Orthorhombic GdRh2Pt2 from first principles

The starting structure is that of SrRh2Ga2 (Fddd), with Sr replaced by Gd, and Ga replaced by Pt.

Method
VASP relaxed the atoms and the lattice in PBE+U, with PBE PAW potentials (Rh_pv, Gd, Pt), a 520 eV cutoff, Gaussian smearing of 0.1 eV, U = 6 eV on Gd f and 6×6×6 k-points along the computed cell's own vectors. The spins are collinear and spin–orbit coupling is left out, so no moment has an orbital part. An atom's moment is the part within a sphere round it, so the atoms' moments needn't add up to the cell's. In a test, a search of spin orders like the one below ended with antiparallel spins for three in four known antiferromagnets, and with parallel ones for seven in eight ferromagnets.

Computing times, on virtual CPUs of a shared Intel Xeon server
Method | k-points | Work | Runs | Total CPU time
PBE+U (VASP) | 6×6×6 | 1 cell of 10 atoms, relaxed | 10 | 39 h
A total includes any relaxation, mostly from another method's geometry, and further runs for band edges, spin states, other properties or references, whose cells and meshes can differ.

A machine-learned potential finds that the relaxed structure, once disturbed, distorts and gains about 224 meV per atom or more. The PBE+U formation energy is against the pure elements, each relaxed by the same method, and has no fitted corrections. In a test on known compounds, such values lay typically 0.05 eV per atom from measured enthalpies, and over 0.18 in one case of ten. It doesn't show whether the crystal is stable against other compounds.

Results
Net spin moment of the 10-atom cell: PBE+U gives 13.97 μB
Formation energy: PBE+U gives −0.273 eV/atom
Volume: PBE+U gives 19.29 Å³ per atom

In PBE+U the state given has parallel spins, and no gap or one of under 0.1 eV. Its spins started with sizes of 7 μB on Gd. The crystal was first relaxed from a start with parallel spins, and two other patterns of signs were then tried at that geometry. The first state is the one given. The nearest other had antiparallel spins that cancel, and lay within 1 meV per atom of Gd of it, above or below. So small a difference leaves the true order open. The relaxation kept the symmetry of the atoms and their starting spins. Any distortions of under 0.02 Å were then averaged out.

Structure
The crystal is orthorhombic, Fddd (No. 70, origin choice 1), with a = 5.162 Å, b = 10.344 Å, c = 14.447 Å. These and the sites are of the conventional cell, and the computed one has 10 atoms.

Element | Site | Position | Spin moment in PBE+U (μB)
Rh | 16g | 0, 0, 0.0943 | −0.06
Gd | 8b | 0, 0, 1/2 | 6.89
Pt | 16f | 0, 0.2171, 0 | −0.03